Relaxed structures: Hf5C2N3

Biaxial strain was applied to Hf5C2N3 in the (0001) plane. Positive strain is tensile. Indices refer to the conventional cell of the ordered crystal (R-3m). On the cubic axes of the simpler crystal in which C and N aren't told apart, (0001) is of the type {111}. The atoms and the rest of the lattice relaxed, so that the only stress is the imposed one.

Hf5C2N3 (R-3m), -2.4% biaxial strain in the (0001) plane, relaxed in PBE (VASP):
{"group": "R-3m", "cell": {"a": 3.166, "c": 40.237}, "sites": [["C", "6c", 0, 0, 0.0999], ["Hf", "3a", 0, 0, 0], ["Hf", "6c", 0, 0, 0.2009], ["Hf", "6c", 0, 0, 0.4003], ["N", "3b", 0, 0, 0.5], ["N", "6c", 0, 0, 0.3011]]}

Hf5C2N3 (R-3m), -1.2% biaxial strain in the (0001) plane, relaxed in PBE (VASP):
{"group": "R-3m", "cell": {"a": 3.205, "c": 39.922}, "sites": [["C", "6c", 0, 0, 0.0998], ["Hf", "3a", 0, 0, 0], ["Hf", "6c", 0, 0, 0.2009], ["Hf", "6c", 0, 0, 0.4002], ["N", "3b", 0, 0, 0.5], ["N", "6c", 0, 0, 0.3012]]}

Hf5C2N3 (R-3m), +1.2% biaxial strain in the (0001) plane, relaxed in PBE (VASP):
{"group": "R-3m", "cell": {"a": 3.282, "c": 39.354}, "sites": [["C", "6c", 0, 0, 0.0998], ["Hf", "3a", 0, 0, 0], ["Hf", "6c", 0, 0, 0.2009], ["Hf", "6c", 0, 0, 0.4002], ["N", "3b", 0, 0, 0.5], ["N", "6c", 0, 0, 0.3014]]}

Hf5C2N3 (R-3m), +2.4% biaxial strain in the (0001) plane, relaxed in PBE (VASP):
{"group": "R-3m", "cell": {"a": 3.321, "c": 39.08}, "sites": [["C", "6c", 0, 0, 0.0998], ["Hf", "3a", 0, 0, 0], ["Hf", "6c", 0, 0, 0.2009], ["Hf", "6c", 0, 0, 0.4002], ["N", "3b", 0, 0, 0.5], ["N", "6c", 0, 0, 0.3015]]}

Hf5C2N3 (R-3m), +2.4% biaxial strain in the (0001) plane, other dimensions held, relaxed in PBE (VASP):
{"group": "R-3m", "cell": {"a": 3.321, "c": 39.632}, "sites": [["C", "6c", 0, 0, 0.0998], ["Hf", "3a", 0, 0, 0], ["Hf", "6c", 0, 0, 0.201], ["Hf", "6c", 0, 0, 0.4003], ["N", "3b", 0, 0, 0.5], ["N", "6c", 0, 0, 0.3015]]}
